Monoclinic HfZr2Ti3H6 from first principles

HfZr2Ti3H6 was built from ZrTiH2 (Pm; itself made from TiH by substitution) by replacing 33.3% of the Zr by Hf in an ordered pattern.

VASP relaxed the cell in PBE, with PBE PAW potentials (H, Ti_sv, Zr_sv, Hf_pv), a 520 eV cutoff, Gaussian smearing of 0.1 eV. That geometry also served for r2SCAN (Quantum ESPRESSO). A copy was also relaxed with the machine-learned potential SevenNet-l3i5.

Computing times, on virtual CPUs of a shared server
Method | k-points | One run
PBE (VASP) | 6×11×4 | not given
r2SCAN (Quantum ESPRESSO) | 6×11×4 | 5.1 min on 16 CPUs
SevenNet-l3i5 | n/a | 1.4 s on 1 CPU
One run is the wall time to compute the 12-atom cell from scratch, at fixed geometry with those k-points, plus any analysis of its bands, orbitals and charges, which differs between methods.

The density of states is a broadened average over interpolated bands, and can be 20% or more from the value at the Fermi level itself.

The crystal is monoclinic (Pm). Its primitive cell in POSCAR format:
HfZr2Ti3H6
1.0
5.6948 0 0.0144
0 3.1252 0
-0.6729 0 7.7557
H Ti Hf Zr
6 3 1 2
Direct
0.829 0 0.072
0.5067 0 0.265
0.1839 0 0.4199
0.8207 0 0.592
0.4971 0 0.7543
0.1617 0 0.8956
0.5008 0 0.5107
0.3343 0.5 0.8279
0.8249 0 0.8318
0.6672 0.5 0.1668
0.1716 0 0.1583
0.0021 0.5 0.5058

Method | Formation energy (eV/atom) | Volume per atom (Å³) | Bulk modulus (GPa) | Density of states within 0.4 eV of E_F (states/eV per atom)
PBE | −0.361 | 11.51 | n/a | 0.62
SevenNet-l3i5 | −0.413 | 11.54 | 125 | n/a
r2SCAN | n/a | n/a | n/a | 0.52

It has no band gap in PBE, and the states at the Fermi level are mainly Ti d and Zr d.

At 0 K, SevenNet-l3i5 finds no imaginary vibration in a supercell of 24 atoms.